Relaxed structures: Sr2PdO3

In Sr2PdO3, one Pd atom in 5 was replaced by Fe or Au. All runs used one cell of 30 atoms, in which the atoms and the lattice relaxed.

Fe substituting for Pd in Sr2PdO3 (Immm), 1 in 5, spin-polarized, relaxed in PBEsol (Quantum ESPRESSO):
{"group": "C2/m", "cell": {"a": 11.253, "b": 12.696, "c": 8.065, "beta": 130.01}, "sites": [["Fe", "2a", 0, 0, 0], ["O", "2c", 0, 0, 0.5], ["O", "4g", 0, 0.1481, 0], ["O", "4i", 0.0906, 0.5, 0.895], ["O", "4i", 0.1863, 0, 0.2779], ["O", "8j", 0.1041, 0.3376, 0.4061], ["O", "8j", 0.2017, 0.1623, 0.8038], ["Pd", "4i", 0.1078, 0.5, 0.4127], ["Pd", "4i", 0.2015, 0, 0.8051], ["Sr", "4g", 0, 0.3526, 0], ["Sr", "8j", 0.1015, 0.1466, 0.4049], ["Sr", "8j", 0.1961, 0.3533, 0.7986]]}

Au substituting for Pd in Sr2PdO3 (Immm), 1 in 5, spin-polarized, relaxed in PBEsol (Quantum ESPRESSO):
{"group": "C2/m", "cell": {"a": 11.237, "b": 12.718, "c": 8.069, "beta": 129.0}, "sites": [["Au", "2a", 0, 0, 0], ["O", "2c", 0, 0, 0.5], ["O", "4g", 0, 0.1611, 0], ["O", "4i", 0.0999, 0.5, 0.907], ["O", "4i", 0.2042, 0, 0.3037], ["O", "8j", 0.0989, 0.3382, 0.3996], ["O", "8j", 0.1986, 0.1612, 0.8001], ["Pd", "4i", 0.0963, 0.5, 0.3983], ["Pd", "4i", 0.1974, 0, 0.8008], ["Sr", "4g", 0, 0.3538, 0], ["Sr", "8j", 0.1038, 0.1471, 0.4072], ["Sr", "8j", 0.1954, 0.3521, 0.7975]]}
